Relaxed structures: MgCu9In2

One point defect at a time was put into MgCu9In2: Cu vacancy (site 1 of 3); Cu vacancy (site 2 of 3); C interstitial. The perfect cell has 36 atoms. Its lattice was held, and the atoms relaxed.

MgCu9In2 (C2/m), relaxed in r2SCAN:
{"group": "C2/m", "cell": {"a": 8.543, "b": 4.932, "c": 8.53, "beta": 109.5}, "sites": [["Cu", "2d", 0, 0.5, 0.5], ["Cu", "4i", 0.0842, 0.5, 0.2494], ["Cu", "4i", 0.1666, 0.5, 0.9998], ["Cu", "8j", 0.1677, 0.2484, 0.7507], ["In", "4i", 0.1394, 0, 0.4183], ["Mg", "2a", 0, 0, 0]]}

MgCu9In2 (C2/m), relaxed in PBEsol:
{"group": "C2/m", "cell": {"a": 8.505, "b": 4.91, "c": 8.503, "beta": 109.47}, "sites": [["Cu", "2d", 0, 0.5, 0.5], ["Cu", "4i", 0.0843, 0.5, 0.2497], ["Cu", "4i", 0.1666, 0.5, 0.9999], ["Cu", "8j", 0.1675, 0.2484, 0.7505], ["In", "4i", 0.1392, 0, 0.4179], ["Mg", "2a", 0, 0, 0]]}

A neutral Cu vacancy (site 1 of 3) in MgCu9In2 (C2/m), 36-atom cell, relaxed in r2SCAN:
{"group": "C2/m", "cell": {"a": 8.543, "b": 14.797, "c": 8.53, "beta": 109.5}, "sites": [["Cu", "4h", 0, 0.166, 0.5], ["Cu", "4i", 0.0836, 0.5, 0.2519], ["Cu", "4i", 0.1674, 0.5, 0.9966], ["Cu", "8j", 0.0849, 0.1655, 0.2501], ["Cu", "8j", 0.1641, 0.417, 0.7452], ["Cu", "8j", 0.1665, 0.1671, 0.9998], ["Cu", "8j", 0.1667, 0.251, 0.7496], ["Cu", "8j", 0.1693, 0.0828, 0.7512], ["In", "4i", 0.1426, 0, 0.4206], ["In", "8j", 0.1389, 0.3343, 0.4199], ["Mg", "2a", 0, 0, 0], ["Mg", "4g", 0, 0.3333, 0]]}

A neutral Cu vacancy (site 1 of 3) in MgCu9In2 (C2/m), 36-atom cell, relaxed in PBEsol:
{"group": "C2/m", "cell": {"a": 8.505, "b": 14.731, "c": 8.503, "beta": 109.47}, "sites": [["Cu", "4h", 0, 0.166, 0.5], ["Cu", "4i", 0.084, 0.5, 0.2532], ["Cu", "4i", 0.1667, 0.5, 0.9965], ["Cu", "8j", 0.0848, 0.1655, 0.2501], ["Cu", "8j", 0.1638, 0.417, 0.7441], ["Cu", "8j", 0.1667, 0.2509, 0.7494], ["Cu", "8j", 0.167, 0.1668, 0.0002], ["Cu", "8j", 0.1692, 0.0827, 0.7512], ["In", "4i", 0.1425, 0, 0.4203], ["In", "8j", 0.1388, 0.3343, 0.4196], ["Mg", "2a", 0, 0, 0], ["Mg", "4g", 0, 0.3331, 0]]}

A neutral Cu vacancy (site 2 of 3) in MgCu9In2 (C2/m), 36-atom cell, relaxed in r2SCAN:
35
Lattice="-2.4662 -1.4239 -8.0401 0 8.5433 0 7.3987 4.2717 0" pbc="T T T"
Cu -0.001 0.155 -8.035
Mg 0 3.015 -8.038
Cu 2.6 4.193 -8.035
Cu 4.933 5.719 -8.035
Mg -2.322 7.036 -8.038
Cu 2.486 9.956 -8.035
Cu -1.222 4.99 -6.167
Cu 1.229 4.983 -6.15
Cu -0.002 7.116 -6.15
Cu -1.231 0.703 -6.009
Cu 2.459 2.854 -6.009
Cu 3.685 4.991 -6.012
Cu 4.953 7.138 -6.015
Cu 1.232 9.239 -6.012
Cu 3.726 9.264 -6.015
In 0 2.874 -4.686
In 2.445 7.107 -4.706
In 4.956 11.378 -4.686
Cu 0.009 5.7 -4.102
Cu 4.906 5.714 -3.996
Cu 2.469 9.935 -3.996
In 2.48 4.284 -3.33
In 0.017 8.549 -3.33
In 4.892 8.52 -3.316
Cu 0.006 4.265 -2.058
Cu 6.163 10.687 -2.058
Cu 1.221 2.141 -2.006
Cu 4.931 4.258 -2.006
Cu 1.24 6.411 -1.958
Cu 6.168 6.426 -2.005
Cu 3.717 10.672 -2.005
Cu 3.671 6.409 -1.881
Cu 2.454 8.518 -1.881
Mg 4.783 8.457 -0.001
Cu 7.266 9.891 -0.022

A neutral Cu vacancy (site 2 of 3) in MgCu9In2 (C2/m), 36-atom cell, relaxed in PBEsol:
35
Lattice="-2.4551 -1.4175 -8.0169 0 8.5048 0 7.3654 4.2524 0" pbc="T T T"
Cu -0.003 0.175 -8.009
Cu -2.453 1.44 -8.012
Mg 0 3.01 -8.015
Cu 2.605 4.162 -8.009
Mg -2.304 7 -8.015
Cu 2.476 9.913 -8.012
Cu -1.216 4.968 -6.16
Cu 1.223 4.961 -6.146
Cu -0.002 7.083 -6.146
Cu -1.225 0.701 -5.98
Cu 2.45 2.84 -5.98
Cu 3.67 4.967 -5.989
Cu 4.929 7.106 -5.993
Cu 1.226 9.199 -5.989
Cu 3.708 9.22 -5.993
In 0 2.866 -4.675
In 2.43 7.073 -4.695
In 4.937 11.324 -4.675
Cu 0.014 5.678 -4.098
Cu 4.875 5.694 -3.979
Cu 2.458 9.879 -3.979
In 2.469 4.266 -3.321
In 0.019 8.51 -3.321
In 4.867 8.48 -3.306
Cu 0.003 4.246 -2.06
Cu 6.134 10.637 -2.06
Cu 1.216 2.134 -2.005
Cu 4.911 4.238 -2.005
Cu 6.141 6.396 -2.002
Cu 3.7 10.625 -2.002
Cu 1.233 6.382 -1.949
Cu 3.655 6.379 -1.862
Cu 2.442 8.48 -1.862
Mg 4.757 8.416 -0.001
Cu 7.219 9.838 -0.023

A neutral C interstitial in MgCu9In2 (C2/m), 36-atom cell, relaxed in r2SCAN:
37
Lattice="-2.4662 -1.4239 -8.0401 0 8.5433 0 7.3987 4.2717 0" pbc="T T T"
Cu 0.085 0.054 -8.019
Cu -2.396 1.421 -8.034
Mg 0.002 2.874 -8.029
Cu -2.389 4.221 -8.033
Cu 2.479 4.184 -8.027
Cu -0.011 5.628 -8.022
Cu 2.407 9.929 -8.014
C 1.769 8.328 -6.952
Cu 3.68 5.002 -6.066
Cu 0.252 7.161 -6.074
Cu 3.561 9.06 -6.071
Cu -1.302 0.596 -6.037
Cu 2.577 2.865 -5.987
Cu 1.216 4.884 -6.025
Cu -1.303 5.08 -6.022
Cu 5.039 7.108 -5.998
Cu 1.017 1.032 -5.786
In 4.967 11.375 -4.672
In 2.514 7.023 -4.596
In -0.038 2.957 -4.497
Cu 4.932 5.64 -4.008
Cu 0.026 5.755 -4.039
Cu 2.546 9.973 -3.972
In 4.911 8.559 -3.396
In 0.015 0.01 -3.314
In 2.502 4.242 -3.307
Cu 1.254 2.111 -1.96
Cu 4.976 4.242 -1.978
Cu 0.019 4.261 -2.025
Cu 1.26 6.415 -2.003
Cu 3.715 6.394 -1.98
Cu 6.182 6.414 -1.991
Cu 2.489 8.523 -1.966
Cu 3.745 10.692 -2.029
Cu 6.193 10.682 -1.973
Mg 5.065 8.31 -0.26
Mg 0.027 8.522 -0.025

A neutral C interstitial in MgCu9In2 (C2/m), 36-atom cell, relaxed in PBEsol:
37
Lattice="-2.4551 -1.4175 -8.0169 0 8.5048 0 7.3654 4.2524 0" pbc="T T T"
Cu 0.082 0.057 -7.997
Cu -2.379 1.408 -8.016
Cu 2.394 1.385 -7.993
Mg -0.001 2.865 -8.003
Cu -2.386 4.204 -8.01
Cu 2.469 4.158 -8.004
Cu -0.008 5.609 -7.999
C 1.754 8.307 -6.933
Cu 0.27 7.133 -6.059
Cu 3.531 9.004 -6.06
Cu -1.302 0.581 -6.018
Cu 2.575 2.851 -5.963
Cu 1.207 4.858 -6.007
Cu 3.658 4.99 -6.049
Cu -1.303 5.065 -6.004
Cu 5.023 7.075 -5.984
Cu 1.003 1.041 -5.764
In 4.944 11.324 -4.652
In 2.506 6.988 -4.577
In -0.043 2.955 -4.483
Cu 4.913 5.617 -3.999
Cu 0.022 5.735 -4.03
Cu 2.542 9.917 -3.964
In 4.89 8.52 -3.381
In 2.492 4.218 -3.296
In 0.019 8.514 -3.308
Cu 1.249 2.099 -1.966
Cu 0.022 4.24 -2.022
Cu 4.957 4.221 -1.98
Cu 1.255 6.383 -1.998
Cu 3.699 6.361 -1.976
Cu 6.155 6.383 -1.987
Cu 2.481 8.483 -1.96
Cu 3.73 10.639 -2.022
Cu 6.165 10.631 -1.969
Mg 5.044 8.269 -0.247
Mg 0.027 8.481 -0.014
